Relaxed structures: ZrO2

A uniaxial stress strained ZrO2 along [010]. Positive strain is tensile. The atoms and the rest of the lattice relaxed, so that the only stress is the imposed one.

ZrO2 (Pca21), -3% uniaxial strain along [010], relaxed in PBE (Quantum ESPRESSO):
{"group": "Pca2_1", "cell": {"a": 5.377, "b": 4.95, "c": 5.171}, "sites": [["O", "4a", 0.1319, 0.9296, 0.1112], ["O", "4a", 0.2292, 0.4594, 0.4971], ["Zr", "4a", 0.0334, 0.7313, 0.7477]]}

ZrO2 (Pca21), -1.5% uniaxial strain along [010], relaxed in PBE (Quantum ESPRESSO):
{"group": "Pca2_1", "cell": {"a": 5.351, "b": 5.026, "c": 5.151}, "sites": [["O", "4a", 0.1339, 0.9325, 0.1075], ["O", "4a", 0.2278, 0.4625, 0.4996], ["Zr", "4a", 0.0318, 0.7329, 0.7489]]}

ZrO2 (Pca21), +1.5% uniaxial strain along [010], relaxed in PBE (Quantum ESPRESSO):
{"group": "Pca2_1", "cell": {"a": 5.301, "b": 5.179, "c": 5.111}, "sites": [["O", "4a", 0.1362, 0.9354, 0.103], ["O", "4a", 0.2258, 0.4671, 0.503], ["Zr", "4a", 0.0292, 0.7351, 0.75]]}

ZrO2 (Pca21), +3% uniaxial strain along [010], relaxed in PBE (Quantum ESPRESSO):
{"group": "Pca2_1", "cell": {"a": 5.279, "b": 5.256, "c": 5.092}, "sites": [["O", "4a", 0.1365, 0.9359, 0.1018], ["O", "4a", 0.2249, 0.4689, 0.5041], ["Zr", "4a", 0.0283, 0.7359, 0.7502]]}

ZrO2 (Pca21), +3% uniaxial strain along [010], other dimensions held, relaxed in PBE (Quantum ESPRESSO):
{"group": "Pca2_1", "cell": {"a": 5.325, "b": 5.256, "c": 5.131}, "sites": [["O", "4a", 0.1387, 0.9396, 0.0987], ["O", "4a", 0.2197, 0.4715, 0.5049], ["Zr", "4a", 0.0284, 0.7367, 0.7525]]}
